Hexagonal Lu8CoGa3 from first principles

The starting structure is that of Tm8CoGa3 (P63mc), with Tm replaced by Lu.

VASP relaxed the atoms and the lattice in PBE, with PBE PAW potentials (Co, Ga_d, Lu_3), a 520 eV cutoff, Gaussian smearing of 0.1 eV and 3×3×4 k-points along the computed cell's own vectors. The spins are collinear and spin–orbit coupling is left out, so no moment has an orbital part. An atom's moment is the part within a sphere round it, so the atoms' moments needn't add up to the cell's.

Computing times, on virtual CPUs of a shared server
Method | k-points | Work | Runs | Total CPU time
PBE (VASP) | 3×3×4 | 1 cell of 24 atoms, relaxed | 3 | 6.2 h
A total includes any relaxation, mostly from another method's geometry, and further runs for band edges, spin states, other properties or references, whose cells and meshes can differ.

The PBE formation energy is against the pure elements, each relaxed by the same method, and has no fitted corrections. In a test on known compounds, such values lay typically 0.05 eV per atom from measured enthalpies, and over 0.18 in one case of ten. It doesn't show whether the crystal is stable against other compounds.

Property | Method and value
Net spin moment of the 24-atom cell | PBE gives 0.00 μB
Formation energy | PBE gives −0.428 eV/atom
Volume | PBE gives 23.43 Å³ per atom

In PBE the state given has no atom with a moment of 0.1 μB or more, and no gap or one of under 0.1 eV. Its spins started with sizes of 2.5 μB on Co. The crystal was first relaxed from a start with parallel spins, and one other pattern of signs was then tried at that geometry. That ended with much the same moments as the first. An order that wasn't tried may lie lower. The relaxation kept the symmetry of the atoms and their starting spins. Any distortions of under 0.02 Å were then averaged out.

The crystal is hexagonal (P63mc). Its 24-atom cell in extended XYZ format, in Å:
24
Lattice="9.79 0 0 -4.895 8.4784 0 0 0 6.7741" pbc="T T T"
Co 4.895 2.826 3.782
Co 0 5.652 0.395
Ga 4.895 5.712 0.265
Ga -2.5 7.095 3.652
Ga 2.5 7.095 3.652
Ga 2.395 1.383 0.265
Ga 7.395 1.383 0.265
Ga 0 2.766 3.652
Lu 4.895 5.528 3.317
Lu -2.34 7.003 6.704
Lu 2.34 7.003 6.704
Lu 2.555 1.475 3.317
Lu 7.235 1.475 3.317
Lu 0 2.95 6.704
Lu 4.895 2.826 1.166
Lu 0 5.652 4.553
Lu 4.895 0.609 5.371
Lu 1.92 4.544 1.984
Lu -1.92 4.544 1.984
Lu 6.815 3.934 5.371
Lu 2.975 3.934 5.371
Lu 0 7.869 1.984
Lu 0 0 5.193
Lu 0 0 1.806

Spin moments in μB, in the same order of atoms:
PBE: 0.00 0.00 0.00 0.00 0.00 0.00 0.00 0.00 0.00 0.00 0.00 0.00 0.00 0.00 0.00 0.00 0.00 0.00 0.00 0.00 0.00 0.00 0.00 0.00